Relaxed structures: BeCd5S4Te2

In BeCd5S4Te2, every Cd atom was replaced by Zn, Hg or Pb. Each began in the structure of BeCd5S4Te2, and the atoms and the lattice relaxed within its symmetry.

BeZn5S4Te2 (P3m1), relaxed in PBEsol (GPAW):
{"group": "P3m1", "cell": {"a": 3.896, "c": 19.192}, "sites": [["Be", "1a", 0, 0, 0.1902], ["S", "1a", 0, 0, 0.2996], ["S", "1a", 0, 0, 0.618], ["S", "1c", "2/3", "1/3", 0.459], ["S", "1c", "2/3", "1/3", 0.777], ["Te", "1a", 0, 0, 0.9506], ["Te", "1c", "2/3", "1/3", 0.1446], ["Zn", "1a", 0, 0, 0.4967], ["Zn", "1a", 0, 0, 0.8145], ["Zn", "1c", "2/3", "1/3", 0.0101], ["Zn", "1c", "2/3", "1/3", 0.3378], ["Zn", "1c", "2/3", "1/3", 0.6557]]}

BeHg5S4Te2 (P3m1), relaxed in PBEsol (GPAW):
{"group": "P3m1", "cell": {"a": 4.188, "c": 20.818}, "sites": [["Be", "1a", 0, 0, 0.1882], ["Hg", "1a", 0, 0, 0.494], ["Hg", "1a", 0, 0, 0.8213], ["Hg", "1c", "2/3", "1/3", 0.0196], ["Hg", "1c", "2/3", "1/3", 0.3312], ["Hg", "1c", "2/3", "1/3", 0.6571], ["S", "1a", 0, 0, 0.2883], ["S", "1a", 0, 0, 0.6158], ["S", "1c", "2/3", "1/3", 0.4525], ["S", "1c", "2/3", "1/3", 0.7793], ["Te", "1a", 0, 0, 0.9554], ["Te", "1c", "2/3", "1/3", 0.1514]]}

BePb5S4Te2 (P3m1), unstable to distortion according to a learned potential, relaxed in PBEsol (GPAW):
{"group": "P3m1", "cell": {"a": 4.126, "c": 26.34}, "sites": [["Be", "1a", 0, 0, 0.1892], ["Pb", "1a", 0, 0, 0.4919], ["Pb", "1a", 0, 0, 0.8326], ["Pb", "1c", "2/3", "1/3", 0.0295], ["Pb", "1c", "2/3", "1/3", 0.3218], ["Pb", "1c", "2/3", "1/3", 0.6623], ["S", "1a", 0, 0, 0.2705], ["S", "1a", 0, 0, 0.6109], ["S", "1c", "2/3", "1/3", 0.4404], ["S", "1c", "2/3", "1/3", 0.7816], ["Te", "1a", 0, 0, 0.9614], ["Te", "1c", "2/3", "1/3", 0.1619]]}

BeHg5S4Te2 (P3m1), held on the lattice of BeCd5S4Te2, relaxed in r2SCAN (VASP):
{"group": "P3m1", "cell": {"a": 4.205, "c": 20.766}, "sites": [["Be", "1a", 0, 0, 0.1886], ["Hg", "1a", 0, 0, 0.4941], ["Hg", "1a", 0, 0, 0.8207], ["Hg", "1c", "2/3", "1/3", 0.0194], ["Hg", "1c", "2/3", "1/3", 0.3317], ["Hg", "1c", "2/3", "1/3", 0.6568], ["S", "1a", 0, 0, 0.2884], ["S", "1a", 0, 0, 0.6159], ["S", "1c", "2/3", "1/3", 0.4529], ["S", "1c", "2/3", "1/3", 0.779], ["Te", "1a", 0, 0, 0.9549], ["Te", "1c", "2/3", "1/3", 0.1515]]}

BeHg5S4Te2 (P3m1), held on the lattice of BeCd5S4Te2, relaxed in PBEsol (GPAW):
{"group": "P3m1", "cell": {"a": 4.151, "c": 20.579}, "sites": [["Be", "1a", 0, 0, 0.1878], ["Hg", "1a", 0, 0, 0.4939], ["Hg", "1a", 0, 0, 0.821], ["Hg", "1c", "2/3", "1/3", 0.0198], ["Hg", "1c", "2/3", "1/3", 0.3312], ["Hg", "1c", "2/3", "1/3", 0.6569], ["S", "1a", 0, 0, 0.2885], ["S", "1a", 0, 0, 0.616], ["S", "1c", "2/3", "1/3", 0.4528], ["S", "1c", "2/3", "1/3", 0.7793], ["Te", "1a", 0, 0, 0.9551], ["Te", "1c", "2/3", "1/3", 0.1517]]}
